Magnetic moments of Y4Hf3MnO14 (R-3m)

The starting structure is that of Y4TiSn3O14 (R-3m), with Ti replaced by Mn, and Sn replaced by Hf.

VASP relaxed the atoms and the lattice in PBE+U, with PBE PAW potentials (O, Mn_pv, Y_sv, Hf_pv), a 520 eV cutoff, Gaussian smearing of 0.05 eV, U = 3.9 eV on Mn d and 4×4×4 k-points along the computed cell's own vectors. r2SCAN was run once at that geometry, with no U, from the same starting spins. The spins are collinear and spin–orbit coupling is left out, so no moment has an orbital part. An atom's moment is the part within a sphere round it, so the atoms' moments needn't add up to the cell's. In a test, such moments on V to Ni lay typically 0.2 to 0.4 μB from measured ordered moments.

Computing times, on virtual CPUs of a shared Intel Xeon server
Method | k-points | Work | Runs | Total CPU time
PBE+U (VASP) | 4×4×4 | 1 cell of 22 atoms, relaxed | 2 | 33 min
r2SCAN (VASP) | 4×4×4 | 1 cell of 22 atoms, fixed geometry | 1 | 43 min
A total includes any relaxation, mostly from another method's geometry, and further runs for band edges, spin states, other properties or references, whose cells and meshes can differ.

A machine-learned potential finds that the relaxed structure, once disturbed, distorts and gains about 6 meV per atom or more. The PBE+U formation energy is against the pure elements, each relaxed by the same method but with no U on Mn. It includes the fitted corrections of Wang et al. (2021) that the Materials Project uses: −0.687 eV for each O and −1.668 eV for each Mn. In a test on known compounds, such values lay typically 0.05 eV per atom from measured enthalpies, and over 0.18 in one case of ten. It doesn't show whether the crystal is stable against other compounds.

The crystal is trigonal (R-3m). Its 22-atom cell in extended XYZ format, in Å:
22
Lattice="3.6754 2.122 5.9802 -3.6754 2.122 5.9802 0 -4.244 5.9802" pbc="T T T"
O 0 2.56 12.927
O -2.217 -1.28 12.927
O 2.217 -1.28 12.927
O 0 -2.434 9.563
O 2.108 1.217 9.563
O -2.108 1.217 9.563
O 0 -2.56 5.014
O 2.217 1.28 5.014
O -2.217 1.28 5.014
O 0 2.434 8.378
O -2.108 -1.217 8.378
O 2.108 -1.217 8.378
O 0 0 11.233
O 0 0 6.708
Mn 0 0 0
Y 0 0 8.97
Y 1.838 -1.061 5.98
Y -1.838 -1.061 5.98
Y 0 2.122 5.98
Hf -1.838 1.061 2.99
Hf 1.838 1.061 2.99
Hf 0 -2.122 2.99

Spin moments in μB, in the same order of atoms:
PBE+U: −0.04 −0.04 −0.04 0.00 0.00 0.00 −0.04 −0.04 −0.04 0.00 0.00 0.00 0.00 0.00 3.15 0.00 0.01 0.01 0.01 0.00 0.00 0.00
r2SCAN: −0.01 −0.01 −0.01 0.00 0.00 0.00 −0.01 −0.01 −0.01 0.00 0.00 0.00 0.00 0.00 2.94 0.00 0.01 0.01 0.01 0.00 0.00 0.00

Net spin moment of the 22-atom cell: PBE+U gives 3.00 μB, r2SCAN gives 3.00 μB
Formation energy: PBE+U gives −3.740 eV/atom
Volume: PBE+U gives 12.72 Å³ per atom

In PBE+U the state given has parallel spins, and a gap at the computed k-points. Its spins started with sizes of 5 μB on Mn. The crystal was relaxed from a start with parallel spins. No other order was tried, so the true one is left open. The relaxation kept the symmetry of the atoms and their starting spins. Any distortions of under 0.02 Å were then averaged out.